Computed properties of V2TaSi2 (P4/mbm)

This crystal was derived from V2WSi2 (P4/mbm) by replacing W by Ta.

Method
We optimised the atoms and lattice with plane-wave r2SCAN in our DFT code, keeping the symmetry. We then ran the hybrid HSE06 (our DFT code) on the result. For comparison we relaxed it with PBEsol (our DFT code) and the machine-learned potential MACE-MPA-0.

Computing times, on virtual CPUs of a shared AMD EPYC server
Method | k-points | One run
r2SCAN (our DFT code) | 5×5×10 | 37 s on 1 CPU
PBEsol (our DFT code) | 5×5×10 | 15 s on 1 CPU
rSCAN (GPAW) | 5×5×10 | not given
HSE06 (our DFT code) | 5×5×10 | 49 s on 4 CPUs
MACE-MPA-0 | n/a | under 1 s on 1 CPU
PBEsol+DMFT (w2dynamics) | 12×6×6 | not given
One run is the wall time to compute the 10-atom cell from scratch, at fixed geometry with those k-points, plus any analysis of its bands, orbitals and charges, which differs between methods. DMFT's k-points and times are for primitive cells, which can have fewer atoms, and one run covers its bands and all the iterations of its loop.

HSE06 tends to make a metal's bands too wide and its moments too large, so a GGA is often nearer to measurement. The density of states is a broadened average over interpolated bands, and can be 20% or more from the value at the Fermi level itself. A review of the runs doubts the density of states, as the average over energy may be far from the value at the Fermi level itself, and can even change the other way.

Properties
Property | r2SCAN | HSE06 | PBEsol | MACE-MPA-0
Formation energy (eV/atom) | −0.531 | n/a | −0.549 | −0.549
Volume per atom (Å³) | 13.87 | n/a | 13.69 | 13.94
Bulk modulus (GPa) | n/a | n/a | 206 | 196
Density of states at E_F (states/eV per atom) | 0.70 | 0.48 | 0.82 | n/a

It has no band gap in r2SCAN, and the states at the Fermi level are mainly V d and Ta d. It has none in HSE06 either. Dynamical mean-field theory (PBEsol+DMFT in w2dynamics; U = 4.9 eV and J = 0.64 eV on V d) describes the paramagnet at 600 K. Such results depend on U and J. The paramagnet is a Fermi liquid. It has a mass enhancement of 1.2 and no large unscreened d moment.

Stability
At 0 K, PBEsol finds no imaginary vibration in a supercell of 160 atoms.

Structure
Tetragonal, P4/mbm (No. 127), with a = 6.564 Å, c = 3.219 Å
Si 4h (0.128, 0.372, 1/2)
V 4g (0.330, 0.170, 0)
Ta 2b (0, 0, 1/2)